Relaxed structures: CoAg

In CoAg, every Co atom was replaced by Ni, Ru or Pt. Each began in the structure of CoAg, and the atoms and the lattice relaxed within its symmetry.

CoAg (P63/mmc), spin-polarized, relaxed in LDA (VASP):
{"group": "P6_3/mmc", "cell": {"a": 2.644, "c": 8.746}, "sites": [["Ag", "2a", 0, 0, 0], ["Co", "2c", "1/3", "2/3", 0.25]]}

NiAg (P63/mmc), spin-polarized, relaxed in LDA (VASP):
{"group": "P6_3/mmc", "cell": {"a": 2.66, "c": 8.567}, "sites": [["Ag", "2a", 0, 0, 0], ["Ni", "2c", "1/3", "2/3", 0.25]]}

RuAg (P63/mmc), relaxed in PBEsol (Quantum ESPRESSO):
{"group": "P6_3/mmc", "cell": {"a": 2.707, "c": 9.385}, "sites": [["Ag", "2a", 0, 0, 0], ["Ru", "2c", "1/3", "2/3", 0.25]]}

RuAg (P63/mmc), relaxed in LDA (VASP):
{"group": "P6_3/mmc", "cell": {"a": 2.685, "c": 9.293}, "sites": [["Ag", "2a", 0, 0, 0], ["Ru", "2c", "1/3", "2/3", 0.25]]}

PtAg (P63/mmc), relaxed in PBEsol (Quantum ESPRESSO):
{"group": "P6_3/mmc", "cell": {"a": 2.77, "c": 9.411}, "sites": [["Ag", "2a", 0, 0, 0], ["Pt", "2c", "1/3", "2/3", 0.25]]}

PtAg (P63/mmc), relaxed in LDA (VASP):
{"group": "P6_3/mmc", "cell": {"a": 2.753, "c": 9.325}, "sites": [["Ag", "2a", 0, 0, 0], ["Pt", "2c", "1/3", "2/3", 0.25]]}

PtAg (P63/mmc), held on the lattice of CoAg, relaxed in PBEsol (Quantum ESPRESSO):
{"group": "P6_3/mmc", "cell": {"a": 2.667, "c": 8.922}, "sites": [["Ag", "2a", 0, 0, 0], ["Pt", "2c", "1/3", "2/3", 0.25]]}

PtAg (P63/mmc), held on the lattice of CoAg, relaxed in LDA (VASP):
{"group": "P6_3/mmc", "cell": {"a": 2.644, "c": 8.746}, "sites": [["Ag", "2a", 0, 0, 0], ["Pt", "2c", "1/3", "2/3", 0.25]]}
